Relaxed structures: KNa5S6

In KNa5S6, every K atom was replaced by Li, Rb or Cs. Each began in the structure of KNa5S6, and the atoms and the lattice relaxed within its symmetry.

LiNa5S6 (Amm2), relaxed in LDA (VASP):
{"group": "Amm2", "cell": {"a": 5.155, "b": 12.712, "c": 7.294}, "sites": [["Li", "2a", 0, 0, 0.6805], ["Na", "2b", 0.5, 0, 0.3482], ["Na", "4d", 0, 0.1561, 0.1552], ["Na", "4e", 0.5, 0.1808, 0.8277], ["S", "4c", 0.2928, 0, 0.986], ["S", "8f", 0.2066, 0.1597, 0.5083]]}
